Relaxed structures: Hf6C5

One point defect at a time was put into Hf6C5: C vacancy (3-fold site); Hf vacancy (site 2 of 3); Hf interstitial. The perfect cell has 33 atoms. Its lattice was held, and the atoms relaxed.

A neutral C vacancy (3-fold site) in Hf6C5 (R-3m), 33-atom cell, relaxed in r2SCAN:
32
Lattice="5.3729 3.1021 0 5.3729 -3.1021 0 -1.791 -1.034 -14.3134" pbc="T T T"
Hf 0.001 0 -13.147
Hf 3.583 0 -13.133
Hf 7.165 0 -13.133
C 3.578 -2.065 -12.989
C 1.797 1.037 -12.99
C 5.373 1.029 -12.989
Hf 3.693 -2.133 -10.746
Hf 1.681 0.971 -10.746
Hf 5.372 1.162 -10.746
C 3.582 -0.001 -9.917
C 7.163 0 -9.917
Hf 1.904 -1.1 -8.355
Hf 5.372 -0.903 -8.355
Hf 3.467 2.001 -8.355
C 3.61 -2.085 -7.196
C 1.762 1.017 -7.192
C 5.372 1.067 -7.196
Hf -0.005 -0.003 -6.023
Hf 3.585 -0.002 -5.925
Hf 7.164 0.003 -5.925
C 1.807 -1.051 -4.487
C 5.366 -1.011 -4.487
C 3.572 2.062 -4.492
Hf 3.608 -2.084 -3.56
Hf 1.766 1.019 -3.583
Hf 5.372 1.065 -3.56
C 1.79 1.033 -1.402
C 3.584 -2.069 -1.338
C 5.374 1.036 -1.338
Hf 1.794 -1.032 -1.032
Hf 5.376 -1.032 -1.032
Hf 3.577 2.065 -1.032

A neutral C vacancy (3-fold site) in Hf6C5 (R-3m), 33-atom cell, relaxed in PBEsol:
32
Lattice="5.3782 3.1051 0 5.3782 -3.1051 0 -1.7927 -1.035 -13.9887" pbc="T T T"
Hf -0.001 0 -12.874
Hf 3.586 0.002 -12.807
Hf 7.173 0 -12.807
C 3.586 -2.068 -12.732
C 1.793 1.035 -12.731
C 5.38 1.034 -12.732
Hf 3.694 -2.132 -10.499
Hf 1.684 0.972 -10.499
Hf 5.378 1.16 -10.499
C 3.585 0 -9.72
C 7.171 0 -9.72
Hf 1.915 -1.107 -8.17
Hf 5.377 -0.893 -8.17
Hf 3.461 1.998 -8.17
C 3.615 -2.088 -7.042
C 1.762 1.017 -7.04
C 5.378 1.07 -7.042
Hf -0.004 -0.002 -5.881
Hf 3.588 -0.002 -5.784
Hf 7.171 0.003 -5.784
C 1.808 -1.048 -4.383
C 5.374 -1.015 -4.383
C 3.575 2.064 -4.386
Hf 3.611 -2.085 -3.473
Hf 1.768 1.021 -3.492
Hf 5.378 1.065 -3.473
C 1.789 1.033 -1.288
C 3.59 -2.072 -1.242
C 5.379 1.04 -1.242
Hf 1.798 -1.042 -1.038
Hf 5.375 -1.027 -1.038
Hf 3.585 2.07 -1.038

A neutral Hf vacancy (site 2 of 3) in Hf6C5 (R-3m), 33-atom cell, relaxed in r2SCAN:
32
Lattice="5.3729 3.1021 0 5.3729 -3.1021 0 -1.791 -1.034 -14.3134" pbc="T T T"
Hf 5.302 -3.085 -13.409
Hf 3.55 -0.051 -13.409
Hf 7.156 0.008 -13.24
C 1.76 0.995 -12.884
C 5.313 1.045 -12.884
C 3.576 -2.059 -12.724
Hf 1.777 1.016 -10.694
Hf 5.339 1.05 -10.694
Hf 3.58 -2.057 -10.613
C -0.001 0 -9.73
C 3.57 0.019 -9.73
C 7.139 -0.002 -9.745
Hf 1.741 -1.013 -8.268
Hf 5.423 -0.992 -8.278
Hf 3.564 2.033 -8.268
C 3.582 -2.055 -7.041
C 7.166 -2.062 -7.037
C 5.368 1.051 -7.037
Hf 5.272 -3.003 -5.834
Hf 3.607 -0.118 -5.834
Hf 7.27 0.074 -5.813
C 1.76 -0.998 -4.453
C 3.586 2.042 -4.453
C 5.457 -0.973 -4.384
Hf 1.842 1.019 -3.674
Hf 5.374 1.105 -3.674
Hf 5.213 -1.113 -1.79
Hf 1.833 -1.08 -1.531
Hf 8.925 -0.955 -1.531
C 7.09 -2.047 -1.297
C 5.343 0.979 -1.297
C 3.576 -2.059 -0.995

A neutral Hf vacancy (site 2 of 3) in Hf6C5 (R-3m), 33-atom cell, relaxed in PBEsol:
32
Lattice="5.3782 3.1051 0 5.3782 -3.1051 0 -1.7927 -1.035 -13.9887" pbc="T T T"
Hf 5.26 -3.08 -13.076
Hf 3.537 -0.096 -13.076
Hf 7.164 0.009 -12.918
C 1.743 0.993 -12.745
C 5.306 1.033 -12.745
C 3.553 -2.076 -12.413
Hf 1.78 1.009 -10.496
Hf 5.338 1.056 -10.496
Hf 3.579 -2.061 -10.347
C 0.018 -0.007 -9.518
C 3.577 0.038 -9.518
C 7.126 -0.013 -9.545
Hf 1.736 -0.998 -8.086
Hf 5.449 -0.981 -8.105
Hf 3.578 2.022 -8.086
C 3.596 -2.051 -6.901
C 7.186 -2.059 -6.871
C 5.384 1.062 -6.871
Hf 5.289 -2.977 -5.694
Hf 3.64 -0.122 -5.694
Hf 7.293 0.083 -5.668
C 1.796 -0.997 -4.357
C 3.609 2.073 -4.357
C 5.493 -0.956 -4.242
Hf 1.894 1.009 -3.57
Hf 5.396 1.155 -3.57
Hf 5.186 -1.133 -1.805
C 7.058 -2.042 -1.282
Hf 1.799 -1.078 -1.323
Hf 8.919 -0.989 -1.323
C 5.335 0.942 -1.282
C 3.574 -2.064 -0.998

A neutral Hf interstitial in Hf6C5 (R-3m), 33-atom cell, relaxed in r2SCAN:
34
Lattice="5.3729 3.1021 0 5.3729 -3.1021 0 -1.791 -1.034 -14.3134" pbc="T T T"
Hf 1.929 -3.022 -13.437
Hf 0.008 -0.17 -13.436
Hf 3.439 0.092 -13.436
C 3.716 -1.991 -12.911
C 7.029 -1.99 -12.893
C 5.373 0.879 -12.893
Hf 5.369 -1.036 -11.569
Hf 3.188 -2.296 -10.696
Hf 2.178 0.806 -10.688
Hf 5.369 1.484 -10.688
C 5.369 -2.85 -9.759
C 3.798 -0.129 -9.759
C 6.944 -0.127 -9.758
Hf 5.37 -1.036 -8.414
Hf 1.792 -1.037 -8.221
Hf 8.952 -1.032 -8.221
C 3.555 -2.083 -7.088
C 1.81 1.024 -7.092
C 5.374 1.055 -7.092
Hf 5.374 -3.039 -5.925
Hf 3.637 -0.031 -5.925
Hf 7.102 -0.036 -5.939
C 5.359 -1.042 -4.506
C 1.789 -1.012 -4.433
C 3.6 2.056 -4.433
Hf 3.576 -2.071 -3.611
Hf 7.162 -2.055 -3.608
Hf 5.383 1.026 -3.608
C 3.692 -2.005 -1.41
C 1.794 0.92 -1.404
C 5.275 1.094 -1.404
Hf 1.796 -1.128 -1.278
Hf 8.876 -0.983 -1.278
Hf 5.463 -0.982 -1.24

A neutral Hf interstitial in Hf6C5 (R-3m), 33-atom cell, relaxed in PBEsol:
34
Lattice="5.3782 3.1051 0 5.3782 -3.1051 0 -1.7927 -1.035 -13.9887" pbc="T T T"
Hf 1.943 -3.018 -13.12
Hf 0.002 -0.176 -13.119
Hf 3.434 0.089 -13.119
C 3.734 -1.984 -12.635
C 7.022 -1.984 -12.631
C 5.378 0.862 -12.631
Hf 5.378 -1.035 -11.317
Hf 3.214 -2.284 -10.436
Hf 2.162 0.821 -10.433
Hf 5.377 1.462 -10.433
C 5.378 -2.849 -9.554
C 3.807 -0.128 -9.554
C 6.951 -0.127 -9.548
Hf 5.379 -1.035 -8.194
Hf 1.793 -1.038 -8.027
Hf 8.961 -1.033 -8.027
C 3.57 -2.079 -6.925
C 1.805 1.028 -6.928
C 5.378 1.049 -6.928
Hf 5.379 -3.055 -5.784
Hf 3.63 -0.024 -5.784
Hf 7.124 -0.027 -5.784
C 5.374 -1.037 -4.364
C 1.791 -1.029 -4.345
C 3.59 2.065 -4.345
Hf 3.586 -2.07 -3.543
Hf 1.797 1.027 -3.541
Hf 5.374 1.043 -3.541
C 3.685 -2.013 -1.357
C 1.794 0.924 -1.351
C 5.282 1.091 -1.351
Hf 1.794 -1.128 -1.26
Hf 5.461 -0.987 -1.254
Hf 8.884 -0.987 -1.26
